ScLuY2O6 (I-42m)

ScLuY2O6 was derived from LaLuAl2O6 (I-42m; itself made from LaAlO3 by substitution) by replacing La by Sc, then replacing Al by Y.

Method
r2SCAN: meta-GGA DFT (VASP), gave the structure
PBEsol: plane-wave DFT (VASP), relaxed for itself
SevenNet-l3i5+D3(BJ): machine-learned potential, relaxed for itself

Computing times, on virtual CPUs of a shared server
Method | k-points | One run
r2SCAN (VASP) | 7×7×7 | not given
r2SCAN (GPAW) | 7×7×7 | 8 min on 8 CPUs
PBEsol (VASP) | 7×7×7 | not given
SCAN (VASP) | 7×7×7 | not given
SevenNet-l3i5+D3(BJ) | n/a | 1 s on 1 CPU
One run is the wall time to compute the 10-atom cell from scratch, at fixed geometry with those k-points, plus any analysis of its bands, orbitals and charges, which differs between methods.

A machine-learned potential finds that this structure, once disturbed, distorts and gains at least 570 meV per atom.

Properties
Property | Method and value
Band gap (eV) | r2SCAN gives 2.27, PBEsol gives 1.67
Formation energy (eV/atom) | r2SCAN gives −3.208, PBEsol gives −2.999, SevenNet-l3i5+D3(BJ) gives −2.955
Volume per atom (Å³) | r2SCAN gives 14.06, PBEsol gives 13.79, SevenNet-l3i5+D3(BJ) gives 14.09
Harmonic-mean electron mass (m_e) | r2SCAN gives 0.889, PBEsol gives 0.391

In r2SCAN the gap is nearly direct; the valence edge is mainly O p; the conduction edge is mainly Sc d.

Stability
At 0 K, SevenNet-l3i5+D3(BJ) finds it unstable, with imaginary vibration at the zone centre (down to 352i cm⁻¹).

Structure
The crystal is tetragonal (I-42m). Its primitive cell in extended XYZ format, in Å:
10
Lattice="-2.9247 2.9247 4.1099 2.9247 -2.9247 4.1099 2.9247 2.9247 -4.1099" pbc="T T T"
O 2.063 2.063 1.902
O 0.861 0.861 6.012
O 0.861 -0.861 2.208
O -0.861 0.861 2.208
O 0 2.925 0
O 2.925 0 0
Y 0 2.925 2.055
Y 2.925 0 2.055
Sc 0 0 4.11
Lu 0 0 0